Triclinic Li2SnPb3Cl10 from first principles

Li2SnPb3Cl10 was built from LiSn2Cl5 (P1) by replacing 75% of the Sn by Pb in an ordered pattern.

PBEsol: plane-wave DFT (GPAW), gave the structure
HSE06: hybrid DFT (VASP), at the PBEsol geometry
MACE-MPA-0: machine-learned potential, relaxed for itself

Computing times, on virtual CPUs of a shared AMD EPYC server
Method | k-points | One run
PBEsol (GPAW) | 4×3×3 | 5 min on 6 CPUs
HSE06 (VASP) | 2×2×2 | not given
MACE-MPA-0 | n/a | under 1 s on 1 CPU
One run is the wall time to compute the 16-atom cell from scratch, at fixed geometry with those k-points, plus any analysis of its bands, orbitals and charges, which differs between methods.

Spin-orbit coupling is left out of the properties listed below, though the crystal holds Pb.

The crystal is triclinic (P1). Its primitive cell in extended XYZ format, in Å:
16
Lattice="4.2464 5.1289 -0.2185 -0.6551 4.0485 6.4568 4.0821 -6.1402 7.0377" pbc="T T T"
Li 7.643 2.988 13.229
Li 5.981 3.905 6.497
Cl 5.207 3.354 8.846
Cl 3.499 4.438 2.051
Cl 2.839 -1.193 4.424
Cl 4.468 -2.25 11.16
Cl 5.62 1.771 12.263
Cl 3.93 2.783 5.527
Cl 7.25 1.147 6.644
Cl 4.934 6.15 6.336
Cl 3.936 -0.286 7.591
Cl 1.537 4.813 7.321
Pb 2.708 2.337 8.083
Pb 5.054 -2.759 8.418
Pb 2.793 5.199 4.714
Sn 5.135 0.041 5.01

At 0 K, MACE-MPA-0 finds no imaginary vibration in a supercell of 64 atoms.

Band gap (eV): PBEsol gives 2.79, HSE06 gives 3.77
Formation energy (eV/atom): PBEsol gives −1.294, MACE-MPA-0 gives −1.385
Volume per atom (Å³): PBEsol gives 28.18, MACE-MPA-0 gives 30.90
Bulk modulus (GPa): MACE-MPA-0 gives 16
Harmonic-mean electron mass (m_e): PBEsol gives 0.662

In PBEsol the gap is indirect; the valence edge is mainly Cl p and Sn s; the conduction edge is mainly Pb p and Sn p.